Nb2MoNi (Fm-3m)

Nb2MoNi was derived from Nb2MoRu (Fm-3m) by replacing Ru by Ni.

Structure relaxed by PBEsol in the program VASP. Relaxed separately: the hybrid HSE06 (our DFT code), the machine-learned potential PET-OMat-S and r2SCAN (our DFT code).

Computing times, on virtual CPUs of a shared AMD EPYC server
Method | k-points | One run
PBEsol (VASP) | 11×11×11 | not given
r2SCAN (our DFT code) | 11×11×11 | 11 s on 1 CPU
HSE06 (our DFT code) | 9×9×9 | 35 s on 4 CPUs
RPA@r2SCAN (VASP) | n/a | not given
PET-OMat-S | n/a | under 1 s on 1 CPU
One run is the wall time to compute the 4-atom cell from scratch, at fixed geometry with those k-points, plus any analysis of its bands, orbitals and charges, which differs between methods. The RPA's time for a cell covers about twenty starts of its program, on the primitive cell and several k-meshes, which count as one run.

The properties listed below are for a state with no moment on Ni. The Fermi velocity is from interpolated bands, which at times puts it 10 to 20% too low. HSE06 tends to make a metal's bands too wide and its moments too large, so a GGA is often nearer to measurement. The density of states is a broadened average over interpolated bands, and can be 20% or more from the value at the Fermi level itself. A review of the runs doubts the volume per atom, bulk modulus, shear modulus, density of states, mean Fermi velocity and formation energy from HSE06 (our DFT code), as a missing or small moment may come from starting with too little spin, or none.

The crystal is cubic, Fm-3m (No. 225), with a = 6.253 Å. Its sites are Nb 8c (1/4, 1/4, 1/4); Mo 4a (0, 0, 0); Ni 4b (0, 0, 1/2).

At 0 K, PBEsol finds no imaginary vibration at the zone centre. The RPA's numerical error is about 5 meV per atom in a crystal with a clear gap and 15 in one without, or at times three times that, so it doesn't resolve smaller differences. Its formation energies count from magnetic elements whose own energies can be 0.1 to 0.2 eV per atom off. In RPA@r2SCAN (VASP), at the PBEsol geometry and so with some strain energy, this crystal's formation energy from the elements is −0.025 eV/atom.

Property | PBEsol | HSE06 | PET-OMat-S | r2SCAN
Formation energy (eV/atom) | −0.028 | 0.009 | −0.014 | −0.017
Volume per atom (Å³) | 15.28 | 15.46 | 15.89 | 15.63
Bulk modulus (GPa) | 216 | 215 | 183 | 209
Density of states at E_F (states/eV per atom) | 1.17 | 0.80 | n/a | 1.17
Shear modulus (GPa) | 61 | 63 | 50 | 61
Debye temperature from elasticity (K) | 348 | 354 | 317 | 349
Highest phonon at Γ (cm⁻¹) | 227 | 231 | 220 | 226
Mean Fermi velocity (10⁵ m/s) | 3.3 | 3.9 | n/a | 3.3

It has no band gap in PBEsol, and the states at the Fermi level are mainly Nb d and Ni d. It has none in HSE06 either.